Relaxed structures: Sc3RuC4

Biaxial strain was applied to Sc3RuC4 in the (001) plane. Positive strain is tensile. The atoms and the rest of the lattice relaxed, so that the only stress is the imposed one.

Sc3RuC4 (Immm), -1% biaxial strain in the (001) plane, relaxed in PBEsol:
{"group": "Immm", "cell": {"a": 3.25, "b": 4.42, "c": 12.339}, "sites": [["C", "8l", 0, 0.1611, 0.3713], ["Ru", "2b", 0, 0.5, 0.5], ["Sc", "2d", 0, 0.5, 0], ["Sc", "4i", 0, 0, 0.1903]]}

Sc3RuC4 (Immm), -2% biaxial strain in the (001) plane, relaxed in PBEsol:
{"group": "Immm", "cell": {"a": 3.217, "b": 4.375, "c": 12.413}, "sites": [["C", "8l", 0, 0.1621, 0.3712], ["Ru", "2b", 0, 0.5, 0.5], ["Sc", "2d", 0, 0.5, 0], ["Sc", "4i", 0, 0, 0.1907]]}

Sc3RuC4 (Immm), -3% biaxial strain in the (001) plane, relaxed in PBEsol:
{"group": "Immm", "cell": {"a": 3.184, "b": 4.331, "c": 12.489}, "sites": [["C", "8l", 0, 0.163, 0.3711], ["Ru", "2b", 0, 0.5, 0.5], ["Sc", "2d", 0, 0.5, 0], ["Sc", "4i", 0, 0, 0.1911]]}

Sc3RuC4 (Immm), -3% biaxial strain in the (001) plane, other dimensions held, relaxed in PBEsol:
{"group": "Immm", "cell": {"a": 3.184, "b": 4.331, "c": 12.267}, "sites": [["C", "8l", 0, 0.1632, 0.3708], ["Ru", "2b", 0, 0.5, 0.5], ["Sc", "2d", 0, 0.5, 0], ["Sc", "4i", 0, 0, 0.1911]]}
